Relaxed structures from a DFT study of interstitial Cu in HfO2 (Pca21)

They can include metastable forms and reference structures, such as a clean host or a free molecule. Learned potentials proposed many of the starting structures, and made any amorphous part.

A periodic cell (CuHf64O128, charge -2, atomic moments summing to 0.8 μB), relaxed in r2SCAN:
193
Lattice="0 10.0601 10.1175 0 10.0601 -10.1175 -10.4923 10.0601 0" pbc="T T T"
O -1.249 10.246 -8.862
O -3.849 14.897 -8.857
O -6.458 15.267 -8.868
O -9.215 19.688 -8.772
O -1.959 12.94 -8.258
O -7.165 17.889 -8.275
Hf -0.203 8.852 -7.563
Hf -2.798 11.221 -7.591
Hf -5.419 13.913 -7.608
Hf -8.067 16.248 -7.573
O -1.421 10.235 -6.323
O -4.042 14.894 -6.331
O -6.662 15.265 -6.333
O -9.283 19.929 -6.303
O -3.325 12.224 -5.772
O -5.942 12.905 -5.83
O -8.572 17.249 -5.762
O -3.345 17.266 -5.801
O -0.71 7.863 -5.73
O -0.712 12.928 -5.739
O -5.96 17.938 -5.739
O -8.579 22.296 -5.722
Hf -5.078 11.24 -5.061
Hf -7.697 13.9 -5.076
Hf -7.709 18.962 -5.071
Hf -10.301 21.298 -5.063
Hf -2.449 8.88 -5.042
Hf -2.455 13.905 -5.05
Hf -10.317 16.235 -5.017
Hf -5.08 16.244 -5.05
O -1.155 5.172 -3.761
O -3.833 9.872 -3.796
O -6.458 10.217 -3.835
O -1.208 10.248 -3.797
O -9.021 14.888 -3.764
O -3.825 14.909 -3.804
O -6.45 15.277 -3.802
O -1.204 15.273 -3.794
O -9.077 19.936 -3.792
O -3.84 19.922 -3.797
O -6.458 20.318 -3.796
O -9.067 24.964 -3.792
O -7.092 12.855 -3.377
O -4.524 12.232 -3.258
O -9.78 17.277 -3.25
O -1.928 17.936 -3.271
O -1.917 7.878 -3.236
O -1.922 12.922 -3.234
O -4.545 17.26 -3.25
O -7.17 17.968 -3.236
O -9.797 22.285 -3.226
O -7.174 22.988 -3.231
Hf -8.111 11.237 -2.702
Hf -2.764 6.179 -2.508
Hf -5.432 8.882 -2.523
Hf -0.169 8.894 -2.537
Hf -2.799 11.231 -2.531
Hf -5.428 13.909 -2.528
Hf -0.167 13.918 -2.527
Hf -8.042 16.282 -2.509
Hf -2.794 16.261 -2.528
Hf -5.426 18.945 -2.534
Hf -8.044 21.299 -2.531
Hf -0.042 3.72 -2.394
O -4.032 9.858 -1.261
O -6.656 10.321 -1.303
O -1.415 10.256 -1.273
O -8.83 12.642 -1.312
O -4.016 14.91 -1.283
O -9.329 15.061 -1.251
O -6.644 15.309 -1.278
O -1.409 15.284 -1.271
O -9.29 19.945 -1.281
O -4.05 19.929 -1.268
O -6.663 20.315 -1.274
O -9.287 24.959 -1.262
O -1.431 5.186 -1.237
O -3.326 7.195 -0.711
O -5.972 7.888 -0.745
O -0.713 7.9 -0.731
O -3.318 12.235 -0.723
O -0.703 12.926 -0.72
O -5.895 12.994 -0.723
O -8.579 17.31 -0.699
O -3.331 17.266 -0.73
O -0.715 17.941 -0.726
O -5.943 17.958 -0.711
O -8.572 22.291 -0.717
O -3.336 22.284 -0.722
O -5.952 22.977 -0.726
O -8.602 27.328 -0.717
O -0.733 2.833 -0.613
Hf -2.466 3.841 0.017
Hf -5.089 6.21 -0.012
Hf -2.457 8.895 -0.007
Hf -5.037 11.244 0.039
Cu -7.683 11.539 -0.034
Hf -2.454 13.929 -0.012
Hf -10.355 16.292 0.022
Hf -5.07 16.262 -0.014
Hf -7.691 18.956 0.001
Hf -2.452 18.954 -0.006
Hf -10.324 21.296 -0.011
Hf -5.074 21.292 -0.008
Hf -7.698 23.979 -0.007
Hf -10.32 26.331 0.012
Hf -7.716 8.905 0.059
Hf -10.244 11.209 0.085
Hf -7.711 13.984 0.067
O -1.191 10.241 1.248
O -9.077 19.935 1.231
O -1.235 5.224 1.282
O -3.775 9.891 1.277
O -6.339 10.087 1.293
O -9.138 14.886 1.291
O -3.843 14.901 1.258
O -6.468 15.334 1.268
O -1.229 15.264 1.258
O -3.845 19.921 1.258
O -6.447 20.309 1.252
O -9.083 24.928 1.262
O -4.533 7.19 1.79
O -1.915 7.868 1.79
O -4.571 12.235 1.845
O -1.93 12.911 1.78
O -9.78 17.262 1.82
O -4.543 17.255 1.81
O -1.932 17.928 1.8
O -7.176 17.963 1.833
O -9.797 22.285 1.799
O -4.542 22.286 1.796
O -7.16 22.969 1.783
O -9.877 12.173 1.934
O -9.842 27.226 1.866
O -7.214 13.108 2.105
Hf -2.8 6.186 2.522
Hf -0.179 8.873 2.505
Hf -8.054 11.243 2.474
Hf -2.793 11.252 2.542
Hf -0.181 13.915 2.518
Hf -2.8 16.25 2.54
Hf -8.043 16.253 2.536
Hf -5.413 18.943 2.523
Hf -8.033 21.287 2.499
Hf -0.197 3.854 2.558
Hf -5.387 8.834 2.585
Hf -5.424 13.946 2.576
O -9.273 19.903 3.73
O -1.424 5.217 3.804
O -4.029 9.874 3.803
O -1.427 10.216 3.757
O -6.651 10.257 3.791
O -9.29 14.908 3.804
O -4.019 14.914 3.816
O -6.637 15.333 3.821
O -1.412 15.267 3.805
O -4.045 19.938 3.789
O -6.66 20.304 3.768
O -9.298 24.931 3.813
O -0.709 7.879 4.327
O -0.739 12.879 4.265
O -8.576 17.251 4.34
O -3.328 17.273 4.335
O -5.933 17.951 4.338
O -8.567 22.275 4.274
O -3.312 12.227 4.364
O -5.901 12.963 4.429
Hf -7.685 13.914 5.048
Hf -7.68 18.926 5.023
Hf -10.343 21.256 4.953
Hf -2.46 8.876 5.054
Hf -5.078 11.237 5.064
Hf -2.407 13.907 5.108
Hf -10.321 16.264 5.07
Hf -5.061 16.269 5.082
O -9.109 19.888 6.24
O -1.217 10.238 6.28
O -3.805 14.903 6.336
O -6.439 15.28 6.336
O -9.812 22.282 6.623
O -7.168 17.935 6.843
O -4.536 12.228 6.881
O -1.881 12.896 6.915
O -9.799 17.257 6.872
O -4.531 17.268 6.883
Hf -0.188 8.895 7.577
Hf -2.792 11.223 7.588
Hf -5.42 13.912 7.586
Hf -8.05 16.274 7.602
O -1.436 10.215 8.819
O -9.298 19.956 8.78
O -4.054 14.903 8.852
O -6.668 15.279 8.85

A periodic cell (CuHf64O128, atomic moments summing to 0.8 μB), relaxed in r2SCAN:
193
Lattice="0 10.0601 10.1175 0 10.0601 -10.1175 -10.4923 10.0601 0" pbc="T T T"
O -1.222 10.266 -8.89
O -3.828 14.897 -8.855
O -6.454 15.289 -8.855
O -9.093 19.982 -8.871
O -1.894 12.911 -8.262
O -7.173 17.954 -8.301
Hf -0.166 8.871 -7.557
Hf -2.946 11.219 -7.576
Hf -5.432 13.938 -7.586
Hf -8.042 16.268 -7.574
Cu -0.368 11.582 -7.481
O -1.501 10.18 -6.329
O -4.034 14.906 -6.329
O -6.65 15.27 -6.329
O -9.191 19.749 -6.24
O -0.711 7.862 -5.768
O -3.354 12.238 -5.779
O -5.959 12.916 -5.797
O -3.334 17.265 -5.782
O -5.946 17.937 -5.786
O -0.688 12.967 -5.736
O -8.543 17.193 -5.737
O -8.524 22.276 -5.731
Hf -7.7 13.915 -5.063
Hf -2.438 13.915 -5.062
Hf -2.47 8.86 -5.024
Hf -5.103 11.25 -5.037
Hf -10.31 16.254 -5.05
Hf -5.071 16.256 -5.049
Hf -7.673 18.92 -5.047
Hf -10.26 21.258 -5.024
O -1.21 5.214 -3.8
O -3.836 9.879 -3.794
O -6.455 10.231 -3.802
O -1.203 10.236 -3.797
O -9.077 14.885 -3.786
O -3.832 14.899 -3.796
O -6.456 15.274 -3.789
O -1.213 15.285 -3.801
O -9.057 19.936 -3.758
O -3.828 19.936 -3.799
O -6.446 20.297 -3.793
O -9.072 24.973 -3.792
O -7.148 12.895 -3.291
O -1.923 12.919 -3.252
O -4.54 17.263 -3.254
O -1.923 17.94 -3.258
O -1.916 7.881 -3.235
O -4.551 12.232 -3.235
O -9.791 17.258 -3.239
O -7.157 17.931 -3.222
O -9.764 22.312 -3.234
O -7.153 22.984 -3.24
Hf -8.031 11.221 -2.576
Hf -0.177 3.852 -2.539
Hf -2.796 6.196 -2.523
Hf -5.421 8.878 -2.52
Hf -0.167 8.891 -2.524
Hf -2.795 11.238 -2.527
Hf -5.438 13.914 -2.51
Hf -0.177 13.92 -2.532
Hf -8.045 16.248 -2.516
Hf -2.806 16.26 -2.527
Hf -5.415 18.935 -2.524
Hf -8.038 21.306 -2.514
O -1.425 5.214 -1.269
O -4.041 9.872 -1.266
O -6.664 10.244 -1.28
O -1.421 10.255 -1.27
O -4.056 14.907 -1.266
O -1.424 15.278 -1.271
O -9.288 19.943 -1.256
O -4.037 19.933 -1.271
O -6.658 20.309 -1.268
O -9.291 24.967 -1.266
O -9.315 14.899 -1.249
O -6.698 15.252 -1.245
O -0.75 2.833 -0.778
O -8.568 12.233 -0.841
O -3.333 7.205 -0.72
O -5.957 7.884 -0.719
O -0.713 7.905 -0.717
O -3.337 12.238 -0.725
O -5.973 12.914 -0.703
O -0.709 12.922 -0.726
O -8.584 17.283 -0.731
O -3.337 17.265 -0.72
O -5.958 17.948 -0.71
O -0.711 17.945 -0.733
O -8.573 22.297 -0.706
O -3.339 22.288 -0.711
O -5.959 22.976 -0.722
O -8.573 27.323 -0.71
Hf -10.289 11.234 -0.112
Hf -2.451 3.847 -0.004
Hf -5.074 6.204 -0.003
Hf -7.695 8.896 0.008
Hf -2.458 8.896 -0.001
Hf -5.085 11.233 0.004
Hf -2.455 13.917 -0.001
Hf -10.308 16.302 -0.012
Hf -5.091 16.256 0.009
Hf -2.446 18.935 -0.004
Hf -7.709 18.964 -0.006
Hf -10.327 21.301 0.003
Hf -5.096 21.285 -0.024
Hf -7.702 23.983 0.007
Hf -10.319 26.329 0.003
Hf -7.743 13.866 0.053
O -1.218 5.25 1.24
O -3.836 9.875 1.26
O -6.453 10.234 1.252
O -1.216 10.257 1.256
O -3.827 14.905 1.26
O -9.051 15.016 1.27
O -6.447 15.27 1.277
O -1.207 15.282 1.257
O -9.084 19.943 1.26
O -3.871 19.907 1.254
O -6.469 20.323 1.257
O -9.079 24.972 1.263
O -9.637 12.529 1.476
O -4.551 7.205 1.802
O -1.931 7.901 1.814
O -4.537 12.234 1.805
O -7.142 12.902 1.842
O -1.921 12.92 1.801
O -9.797 17.289 1.823
O -4.551 17.258 1.815
O -1.913 17.945 1.796
O -7.172 17.965 1.796
O -9.793 22.298 1.808
O -4.565 22.303 1.788
O -7.173 22.993 1.813
O -9.775 27.332 1.811
Hf -0.142 4.046 2.52
Hf -2.822 6.231 2.529
Hf -5.424 8.901 2.53
Hf -0.18 8.9 2.53
Hf -2.8 11.238 2.527
Hf -5.415 13.911 2.538
Hf -0.177 13.921 2.527
Hf -8.013 16.302 2.547
Hf -2.797 16.265 2.524
Hf -5.441 18.942 2.523
Hf -8.048 21.302 2.529
Hf -8.087 11.232 2.592
O -1.403 5.264 3.779
O -4.035 9.871 3.789
O -6.636 10.26 3.786
O -1.423 10.255 3.786
O -9.266 14.928 3.804
O -4.034 14.906 3.791
O -6.655 15.285 3.802
O -1.418 15.277 3.783
O -9.296 19.942 3.779
O -4.098 19.95 3.795
O -6.685 20.306 3.791
O -9.287 24.944 3.79
O -3.333 12.235 4.332
O -0.714 12.918 4.326
O -8.582 17.277 4.346
O -3.341 17.267 4.329
O -5.969 17.934 4.321
O -8.58 22.293 4.338
O -0.704 7.907 4.354
O -5.931 12.934 4.363
Hf -10.331 21.298 5.049
Hf -2.459 8.893 5.054
Hf -5.075 11.23 5.059
Hf -7.677 13.927 5.081
Hf -2.453 13.918 5.051
Hf -10.32 16.291 5.083
Hf -5.076 16.261 5.056
Hf -7.702 18.95 5.056
O -1.217 10.247 6.307
O -3.833 14.903 6.32
O -6.448 15.279 6.328
O -9.09 19.921 6.298
O -1.926 12.914 6.846
O -9.798 22.282 6.85
O -4.542 12.231 6.877
O -9.789 17.259 6.879
O -4.536 17.268 6.86
O -7.165 17.945 6.866
Hf -0.188 8.88 7.568
Hf -2.797 11.239 7.582
Hf -5.415 13.915 7.594
Hf -8.036 16.269 7.602
O -1.411 10.236 8.824
O -9.274 19.91 8.817
O -4.035 14.895 8.854
O -6.66 15.278 8.854

A periodic cell (CuHf64O128, charge +2, atomic moments summing to 0.9 μB), relaxed in r2SCAN:
193
Lattice="0 10.0601 10.1175 0 10.0601 -10.1175 -10.4923 10.0601 0" pbc="T T T"
O -1.128 10.311 -8.803
O -3.848 14.909 -8.847
O -6.47 15.309 -8.847
O -9.055 20 -8.839
O -1.954 12.938 -8.261
O -7.174 17.969 -8.287
Hf -3.067 11.273 -7.574
Hf -5.458 13.971 -7.571
Hf -8.038 16.267 -7.583
Hf -0.153 8.785 -7.542
Cu -0.561 11.517 -7.359
O -1.514 10.253 -6.339
O -4.05 14.922 -6.316
O -6.671 15.298 -6.315
O -9.321 19.958 -6.288
O -0.645 12.833 -5.883
O -0.72 7.891 -5.766
O -3.387 12.271 -5.779
O -5.972 12.933 -5.778
O -8.598 17.292 -5.791
O -3.335 17.274 -5.771
O -5.953 17.953 -5.767
O -8.543 22.296 -5.745
Hf -2.475 13.932 -5.058
Hf -2.473 8.881 -5.017
Hf -5.13 11.259 -5.009
Hf -7.707 13.921 -5.049
Hf -10.322 16.255 -5.041
Hf -5.08 16.276 -5.042
Hf -7.681 18.936 -5.035
Hf -10.226 21.295 -4.87
O -1.208 5.225 -3.788
O -3.827 9.895 -3.788
O -6.464 10.248 -3.77
O -1.182 10.227 -3.781
O -9.082 14.912 -3.791
O -3.82 14.896 -3.8
O -6.453 15.281 -3.786
O -1.213 15.274 -3.806
O -3.822 19.94 -3.786
O -6.432 20.309 -3.777
O -9.075 24.971 -3.788
O -9.029 19.951 -3.747
O -7.156 12.916 -3.254
O -1.874 12.886 -3.322
O -1.921 7.889 -3.244
O -4.538 12.25 -3.229
O -9.783 17.275 -3.246
O -4.534 17.259 -3.242
O -7.152 17.942 -3.25
O -1.913 17.947 -3.244
O -9.744 22.32 -3.185
O -7.147 22.987 -3.246
Hf -0.178 3.863 -2.518
Hf -2.797 6.206 -2.517
Hf -5.423 8.886 -2.502
Hf -0.168 8.877 -2.49
Hf -8.032 11.236 -2.533
Hf -2.796 11.245 -2.513
Hf -5.422 13.928 -2.511
Hf -0.178 13.952 -2.509
Hf -8.04 16.266 -2.524
Hf -2.797 16.269 -2.528
Hf -5.406 18.939 -2.522
Hf -7.99 21.316 -2.474
O -1.416 5.222 -1.263
O -4.04 9.887 -1.258
O -1.421 10.259 -1.259
O -9.283 14.912 -1.261
O -4.04 14.925 -1.265
O -6.666 15.289 -1.258
O -1.412 15.286 -1.273
O -4.031 19.932 -1.267
O -6.647 20.305 -1.251
O -9.281 24.968 -1.262
O -6.664 10.262 -1.246
O -9.282 19.948 -1.247
O -0.718 2.862 -0.708
O -3.335 7.214 -0.713
O -5.955 7.9 -0.704
O -0.718 7.903 -0.712
O -8.573 12.246 -0.729
O -3.333 12.254 -0.727
O -5.96 12.935 -0.71
O -0.714 12.929 -0.728
O -8.585 17.284 -0.728
O -3.329 17.28 -0.719
O -5.959 17.955 -0.71
O -0.71 17.959 -0.705
O -8.565 22.296 -0.685
O -3.342 22.292 -0.696
O -5.969 22.975 -0.731
O -8.574 27.331 -0.706
Hf -10.283 11.232 -0.088
Hf -2.467 3.858 0.004
Hf -5.072 6.211 0.001
Hf -7.694 8.895 0.024
Hf -2.466 8.906 0.017
Hf -5.075 11.249 0.01
Hf -7.692 13.931 0.005
Hf -2.455 13.927 0.016
Hf -10.314 16.297 -0.019
Hf -5.085 16.274 0.01
Hf -2.458 18.927 0.007
Hf -7.712 18.962 0.014
Hf -10.329 21.308 0.017
Hf -5.108 21.284 -0.032
Hf -7.702 23.987 0.017
Hf -10.319 26.321 -0.008
O -1.241 5.282 1.244
O -3.837 9.889 1.271
O -6.44 10.264 1.286
O -1.217 10.263 1.27
O -9.085 14.944 1.264
O -3.837 14.918 1.267
O -6.462 15.289 1.269
O -1.215 15.3 1.263
O -9.09 19.942 1.276
O -3.866 19.929 1.257
O -6.472 20.325 1.271
O -9.089 24.975 1.264
O -4.552 7.213 1.814
O -1.935 7.912 1.827
O -4.542 12.253 1.811
O -9.75 12.371 1.759
O -7.172 12.927 1.814
O -1.924 12.935 1.813
O -9.801 17.27 1.818
O -4.545 17.277 1.813
O -7.181 17.96 1.81
O -1.915 17.974 1.814
O -9.804 22.305 1.82
O -4.63 22.328 1.78
O -7.191 23.014 1.832
O -9.778 27.318 1.795
Hf -0.161 4.079 2.499
Hf -2.828 6.239 2.536
Hf -5.413 8.898 2.543
Hf -0.181 8.903 2.54
Hf -2.799 11.25 2.543
Hf -5.415 13.93 2.541
Hf -0.18 13.93 2.539
Hf -8.034 16.292 2.549
Hf -2.808 16.27 2.537
Hf -5.46 18.939 2.542
Hf -8.06 21.313 2.544
Hf -7.979 11.238 2.564
O -1.416 5.212 3.793
O -4.045 9.886 3.803
O -6.662 10.247 3.81
O -1.424 10.262 3.805
O -9.292 14.938 3.803
O -4.04 14.925 3.795
O -6.666 15.286 3.8
O -1.421 15.298 3.798
O -9.306 19.948 3.802
O -4.123 19.974 3.806
O -6.701 20.317 3.812
O -9.287 24.979 3.796
O -3.331 12.248 4.348
O -5.946 12.924 4.34
O -0.71 12.936 4.348
O -8.582 17.281 4.348
O -3.343 17.295 4.336
O -5.974 17.948 4.337
O -0.712 7.896 4.351
O -8.591 22.305 4.357
Hf -2.454 8.903 5.066
Hf -5.064 11.248 5.082
Hf -7.681 13.929 5.078
Hf -2.451 13.926 5.069
Hf -10.314 16.303 5.094
Hf -5.079 16.277 5.07
Hf -7.714 18.96 5.074
Hf -10.333 21.308 5.072
O -1.213 10.254 6.341
O -3.833 14.916 6.327
O -6.45 15.288 6.33
O -9.086 19.94 6.327
O -4.531 12.239 6.886
O -1.919 12.926 6.878
O -9.786 17.267 6.887
O -4.539 17.279 6.871
O -7.165 17.954 6.88
O -9.79 22.294 6.895
Hf -0.18 8.887 7.591
Hf -2.793 11.243 7.603
Hf -5.412 13.928 7.596
Hf -8.028 16.273 7.605
O -9.272 19.923 8.842
O -1.403 10.256 8.884
O -4.033 14.904 8.86
O -6.652 15.286 8.86

A periodic cell (CuHf32O64, charge +3), relaxed in r2SCAN:
97
Lattice="10.4923 0 0 5.2462 -10.0601 0 5.2462 0 -10.1175" pbc="T T T"
Hf 10.614 -8.866 -10.077
Hf 16.28 -8.876 -10.109
Hf 18.56 -6.134 -10.101
Hf 13.26 -5.974 -10.079
Hf 10.667 -3.831 -10.111
Hf 13.363 -1.212 -10.103
Cu 13.647 -8.687 -9.861
O 12.38 -9.815 -9.025
O 14.812 -9.836 -8.982
O 14.535 -4.798 -8.854
O 20.008 -9.99 -8.821
O 11.884 -5.156 -8.824
O 17.161 -5.147 -8.842
O 9.278 -4.796 -8.844
O 12.123 -0.09 -8.841
O 8.602 -7.208 -8.353
O 6.024 -2.708 -8.428
O 16.523 -7.812 -8.315
O 13.772 -7.124 -8.282
O 11.208 -2.795 -8.331
O 13.824 -2.203 -8.278
O 8.586 -2.122 -8.346
O 11.178 -7.83 -8.231
Hf 10.284 -6.169 -7.562
Hf 15.575 -6.175 -7.587
Hf 7.701 -3.815 -7.585
Hf 10.324 -1.175 -7.558
Hf 18.234 -8.812 -7.484
Hf 12.91 -3.831 -7.534
Hf 5.009 -1.286 -7.436
Hf 12.891 -8.655 -7.271
O 14.274 -9.884 -6.353
O 6.388 -0.104 -6.402
O 9.012 -9.907 -6.281
O 6.438 -5.207 -6.316
O 11.678 -5.215 -6.3
O 9.037 -4.821 -6.309
O 14.329 -4.821 -6.317
O 11.645 -0.157 -6.323
O 14.91 -7.262 -5.874
O 9.703 -7.221 -5.797
O 12.349 -2.857 -5.773
O 7.068 -2.795 -5.849
O 9.735 -2.184 -5.821
O 7.1 -7.864 -5.737
O 4.468 -2.204 -5.711
O 12.301 -7.829 -5.569
Hf 15.858 -8.875 -5.06
Hf 8.007 -1.181 -5.068
Hf 10.559 -8.887 -5.014
Hf 8.011 -6.181 -5.032
Hf 13.284 -6.128 -5.013
Hf 5.408 -3.877 -5.026
Hf 10.615 -3.851 -5.042
Hf 13.215 -1.199 -5.025
O 9.214 -9.882 -3.8
O 14.486 -9.867 -3.812
O 6.632 -5.211 -3.78
O 11.849 -5.243 -3.777
O 9.255 -4.858 -3.789
O 14.497 -4.837 -3.791
O 6.606 -0.198 -3.847
O 11.841 -0.203 -3.811
O 13.836 -7.193 -3.264
O 11.18 -2.852 -3.263
O 8.563 -2.173 -3.295
O 5.938 -7.887 -3.24
O 8.57 -7.22 -3.239
O 5.951 -2.861 -3.24
O 3.305 -2.179 -3.231
O 11.139 -7.944 -3.15
Hf 7.666 -8.937 -2.629
Hf 12.965 -8.901 -2.594
Hf 10.314 -6.207 -2.553
Hf 12.92 -3.869 -2.555
Hf 5.067 -6.2 -2.514
Hf 7.691 -3.829 -2.531
Hf 5.068 -1.169 -2.548
Hf 10.305 -1.158 -2.527
O 9.016 -9.935 -1.337
O 6.47 -5.206 -1.251
O 9.113 -4.866 -1.278
O 3.834 -4.826 -1.272
O 1.172 -0.152 -1.257
O 6.525 -0.235 -1.288
O 14.324 -9.844 -1.247
O 11.675 -5.27 -1.244
O 12.522 -7.82 -0.795
O 12.402 -2.905 -0.776
O 9.79 -2.197 -0.772
O 7.177 -7.79 -0.717
O 4.604 -7.162 -0.699
O 7.2 -2.884 -0.698
O 4.559 -2.175 -0.747
O 9.679 -7.354 -0.537
Hf 2.821 -1.318 -0.056
Hf 10.675 -3.854 -0.018

A periodic cell (CuHf32O64, charge -3), relaxed in r2SCAN:
97
Lattice="10.4923 0 0 5.2462 -10.0601 0 5.2462 0 -10.1175" pbc="T T T"
Hf 10.686 -8.918 -10.064
Hf 15.931 -8.884 -10.102
Hf 10.648 -3.784 -10.082
Hf 15.952 -3.814 -10.09
Hf 8.048 -1.114 -10.113
Hf 13.327 -1.145 -10.09
O 11.913 -5.206 -8.878
O 17.157 -5.203 -8.858
O 9.264 -4.808 -8.89
O 14.533 -9.867 -8.837
O 19.778 -9.854 -8.795
O 14.534 -4.842 -8.824
O 6.641 -0.243 -8.781
O 11.911 -0.177 -8.838
O 11.167 -7.906 -8.258
O 16.438 -7.889 -8.3
O 8.557 -7.171 -8.331
O 11.204 -2.851 -8.255
O 8.591 -2.165 -8.318
O 13.823 -2.16 -8.275
O 13.81 -7.197 -8.221
O 5.943 -2.842 -8.248
Hf 10.35 -6.161 -7.676
Hf 18.189 -8.865 -7.575
Hf 15.544 -6.211 -7.583
Hf 12.976 -3.874 -7.595
Hf 7.685 -3.824 -7.598
Hf 10.317 -1.155 -7.559
Hf 12.893 -8.862 -7.544
Hf 5.076 -1.149 -7.505
O 11.719 -5.217 -6.353
O 9.121 -4.793 -6.397
O 9.021 -9.866 -6.273
O 14.287 -9.883 -6.323
O 6.469 -5.198 -6.348
O 14.335 -4.845 -6.312
O 11.698 -0.194 -6.318
O 6.398 -0.144 -6.251
O 9.814 -7.178 -5.99
O 17.601 -7.837 -5.86
O 15.02 -7.201 -5.76
O 12.443 -2.865 -5.773
O 7.179 -2.842 -5.792
O 9.796 -2.153 -5.765
O 12.377 -7.878 -5.7
O 4.551 -2.2 -5.748
Hf 8.117 -6.195 -5.2
Hf 10.695 -3.849 -5.074
Hf 15.902 -8.894 -5.048
Hf 13.294 -6.198 -5.034
Hf 5.442 -3.881 -5.022
Hf 8.012 -1.155 -5.024
Hf 13.293 -1.189 -5.006
Hf 10.538 -8.743 -4.899
O 9.313 -4.809 -3.889
O 9.328 -10.026 -3.774
O 14.489 -9.892 -3.809
O 8.848 -7.583 -3.806
O 6.663 -5.316 -3.824
O 11.917 -5.196 -3.82
O 14.54 -4.847 -3.787
O 6.661 -0.173 -3.753
O 11.883 -0.246 -3.797
O 16.3 -8.068 -3.255
O 5.992 -2.875 -3.263
O 13.813 -7.202 -3.232
O 11.207 -2.863 -3.232
O 3.351 -2.223 -3.212
O 8.605 -2.169 -3.238
O 11.225 -7.873 -3.127
Hf 7.671 -8.886 -2.453
Hf 12.96 -8.887 -2.515
Cu 7.687 -6.47 -2.521
Hf 5.097 -6.251 -2.478
Hf 10.216 -6.157 -2.453
Hf 7.751 -3.889 -2.462
Hf 12.951 -3.89 -2.522
Hf 5.121 -1.198 -2.515
Hf 10.323 -1.171 -2.534
O 9.144 -9.836 -1.252
O 14.358 -9.834 -1.254
O 11.733 -5.215 -1.265
O 3.823 -4.841 -1.263
O 6.375 -5.028 -1.228
O 9.243 -4.56 -1.16
O 1.238 -0.231 -1.248
O 6.489 -0.184 -1.245
O 12.461 -7.909 -0.672
O 4.607 -7.188 -0.661
O 1.957 -2.845 -0.688
O 7.174 -2.776 -0.674
O 4.542 -2.13 -0.703
O 9.877 -7.14 -0.598
O 9.848 -2.064 -0.649
O 7.254 -8.13 -0.365
Hf 8.049 -6.227 -0.077
Hf 13.281 -6.185 -0.011

A periodic cell (CuHf32O64, charge -3), relaxed in r2SCAN:
97
Lattice="10.4923 0 0 5.2462 -10.0601 0 5.2462 0 -10.1175" pbc="T T T"
Hf 18.544 -6.18 -10.096
Hf 15.847 -3.891 -10.085
Hf 8.022 -1.186 -10.079
Hf 15.874 -8.885 -10.047
Hf 13.155 -6.305 -9.998
Hf 13.116 -1.293 -10.003
O 9.156 -4.659 -8.982
O 14.547 -9.957 -8.869
O 11.948 -4.947 -8.926
O 11.415 -2.361 -8.926
O 19.791 -9.851 -8.837
O 17.119 -5.268 -8.825
O 14.519 -4.881 -8.825
O 6.601 -0.155 -8.839
O 11.973 -0.005 -8.849
O 11.453 -7.6 -8.728
O 8.655 -7.213 -8.271
O 5.925 -2.881 -8.271
O 16.449 -7.863 -8.242
O 13.822 -7.235 -8.202
O 13.835 -2.162 -8.218
O 8.487 -2.139 -8.239
Cu 10.358 -3.881 -7.651
Hf 18.209 -8.89 -7.565
Hf 15.536 -6.211 -7.561
Hf 7.646 -3.907 -7.556
Hf 5.08 -1.133 -7.576
Hf 12.766 -8.871 -7.481
Hf 12.927 -3.828 -7.49
Hf 10.295 -1.274 -7.512
Hf 10.392 -6.709 -7.256
O 9.05 -9.942 -6.304
O 14.33 -9.857 -6.33
O 11.793 -5.477 -6.272
O 6.397 -5.237 -6.307
O 8.971 -5.072 -6.308
O 14.316 -4.844 -6.306
O 6.538 -0.387 -6.27
O 11.715 -0.255 -6.334
O 4.544 -2.181 -5.751
O 7.143 -7.95 -5.747
O 15.051 -7.197 -5.706
O 7.207 -2.954 -5.699
O 12.503 -7.994 -5.585
O 12.47 -2.942 -5.634
O 9.803 -2.059 -5.552
O 9.717 -7.245 -5.425
Hf 10.691 -8.968 -5.104
Hf 15.86 -8.958 -5.075
Hf 10.653 -3.905 -5.126
Hf 7.946 -6.261 -4.977
Hf 13.297 -6.225 -5.005
Hf 5.381 -3.862 -5.05
Hf 8.038 -1.193 -5.012
Hf 13.264 -1.197 -5.027
O 9.238 -9.9 -3.802
O 14.478 -9.873 -3.759
O 6.582 -5.257 -3.789
O 11.86 -5.238 -3.767
O 9.242 -4.861 -3.792
O 14.493 -4.866 -3.8
O 11.842 -0.235 -3.803
O 6.626 -0.223 -3.742
O 5.901 -7.93 -3.28
O 5.89 -2.891 -3.259
O 11.137 -7.929 -3.15
O 13.768 -7.22 -3.183
O 11.145 -2.88 -3.192
O 3.282 -2.188 -3.237
O 8.529 -2.199 -3.21
O 8.488 -7.195 -3.137
Hf 7.66 -8.935 -2.553
Hf 7.697 -3.928 -2.576
Hf 12.881 -8.902 -2.464
Hf 5.026 -6.25 -2.543
Hf 10.256 -6.238 -2.485
Hf 12.867 -3.855 -2.515
Hf 5.032 -1.184 -2.527
Hf 10.229 -1.221 -2.489
O 9.014 -9.89 -1.267
O 6.411 -5.289 -1.292
O 3.787 -4.893 -1.326
O 1.155 -0.234 -1.266
O 14.229 -9.931 -1.23
O 11.654 -5.233 -1.235
O 9.001 -4.885 -1.232
O 6.354 -0.199 -1.211
O 7.139 -2.856 -0.952
O 7.137 -7.932 -0.844
O 4.482 -7.243 -0.757
O 4.416 -2.216 -0.819
O 12.376 -7.865 -0.672
O 1.862 -2.877 -0.683
O 9.729 -7.201 -0.624
O 9.716 -2.207 -0.649
Hf 5.442 -3.838 -0.164
Hf 5.388 -8.913 -0.049
